Rh2MnSe6 (C2/m)

This crystal was modelled from Rh2CoSe6 (C2/m) by replacing Co by Mn.

How was it computed?
GPAW relaxed the cell in PBEsol, with GPAW's PBE PAW data sets, plane waves to 650 eV, Gaussian smearing of 0.1 eV. That geometry also served for r2SCAN (VASP). A copy was also relaxed with the machine-learned potential PET-OMat-S.

Computing times, on virtual CPUs of a shared Intel Xeon server
Method | k-points | One run
PBEsol (GPAW) | 8×6×8 | 9.7 min on 8 CPUs
r2SCAN (VASP) | 8×6×8 | not given
PET-OMat-S | n/a | under 1 s on 1 CPU
One run is the wall time to compute the 9-atom cell from scratch, at fixed geometry with those k-points, plus any analysis of its bands, orbitals and charges, which differs between methods.

The formation energy's elemental references include antiferromagnetic fcc Mn. The density of states is a broadened average over interpolated bands, and can be 20% or more from the value at the Fermi level itself. The spins were started parallel, and another order may lie lower.

What does the calculation predict?
Property | Method and value
Formation energy (eV/atom) | PBEsol gives −0.444, PET-OMat-S gives −0.409
Spin moment per atom (μB) | PBEsol gives 0.18, r2SCAN gives 0.27
Volume per atom (Å³) | PBEsol gives 18.31, PET-OMat-S gives 18.93
Bulk modulus (GPa) | PET-OMat-S gives 77
Density of states at E_F (states/eV per atom) | PBEsol gives 0.43, r2SCAN gives 0.30

It has no band gap in PBEsol, and the states at the Fermi level are mainly Mn d, Rh d and Se p.

What is known of its stability?
At 0 K, PET-OMat-S finds no imaginary vibration in a supercell of 72 atoms.

Where are the atoms?
data_Rh2MnSe6
_symmetry_space_group_name_H-M 'C2/m'
_symmetry_Int_Tables_number 12
_cell_length_a 18.366
_cell_length_b 3.637
_cell_length_c 4.934
_cell_angle_alpha 90
_cell_angle_beta 90.54
_cell_angle_gamma 90
loop_
_atom_site_label
_atom_site_fract_x
_atom_site_fract_y
_atom_site_fract_z
Mn1 0 0 0
Se1 0.1179 0 0.8074
Se2 0.2169 0 0.253
Se3 0.5415 0 0.2869
Rh1 0.3408 0 0.4829